Orthorhombic SrLaAgSeTe2 from first principles

The starting structure is a calculated one from the Open Quantum Materials Database.

The geometry is from HSE06 (our DFT code, 420 eV cutoff) under symmetry constraints. Values from r2SCAN (our DFT code), r2SCAN+SOC (our DFT code) and the hybrid HISS+SOC (our DFT code) follow a separate relaxation.

Computing times, on virtual CPUs of a shared AMD EPYC server
Method | k-points | One run
HSE06 (our DFT code) | 5×5×2 | 1.7 min on 4 CPUs
r2SCAN (our DFT code) | 6×6×2 | 2.4 min on 1 CPU
r2SCAN+SOC (our DFT code) | 6×6×2 | 83 s on 6 CPUs
TM (VASP) | 6×6×2 | not given
HISS+SOC (our DFT code) | 5×5×2 | 4 min on 16 CPUs
One run is the wall time to compute the 12-atom cell from scratch, at fixed geometry with those k-points, plus any analysis of its bands, orbitals and charges, which differs between methods. Semilocal runs correct the energies, forces and stresses of HSE06 (our DFT code) and HISS+SOC (our DFT code) for a coarse k-mesh, and a single run's time leaves them out.

HISS is a doubly range-separated hybrid on PBE, with exact exchange only at middle range. The HSE06 k-mesh is coarse, which can put its gap about 0.05 eV off.

The crystal is orthorhombic (Cmcm). Its primitive cell in fractional coordinates:
a, b, c = 7.665, 7.665, 11.233 Å; α, β, γ = 90°, 90°, 145.89°
Se 0.9174 0.0826 0.25
Se 0.0826 0.9174 0.75
Sr 0.2639 0.7361 0.25
Sr 0.7361 0.2639 0.75
Ag 0.5228 0.4772 0.25
Ag 0.4772 0.5228 0.75
Te 0.6494 0.3506 0.064
Te 0.3506 0.6494 0.936
Te 0.3506 0.6494 0.564
Te 0.6494 0.3506 0.436
La 0 0 0
La 0 0 0.5

Property | HSE06 | r2SCAN | r2SCAN+SOC | HISS+SOC
Band gap (eV) | 1.65 | 1.41 | 1.28 | 1.68
Formation energy (eV/atom) | −1.574 | −1.600 | −1.595 | n/a
Volume per atom (Å³) | 30.84 | 31.02 | 31.01 | 30.91
Harmonic-mean electron mass (m_e) | n/a | 0.687 | n/a | 0.543
Harmonic-mean hole mass (m_e) | n/a | 0.55 | n/a | 0.41
Highest TO phonon at Γ (cm⁻¹) | 151 | 151 | n/a | n/a

In HSE06 the gap is indirect. Local-orbital BLYP in the program SIESTA disagrees on the volume per atom, giving 33.49 Å³.

At 0 K, HSE06 finds no imaginary vibration at the zone centre.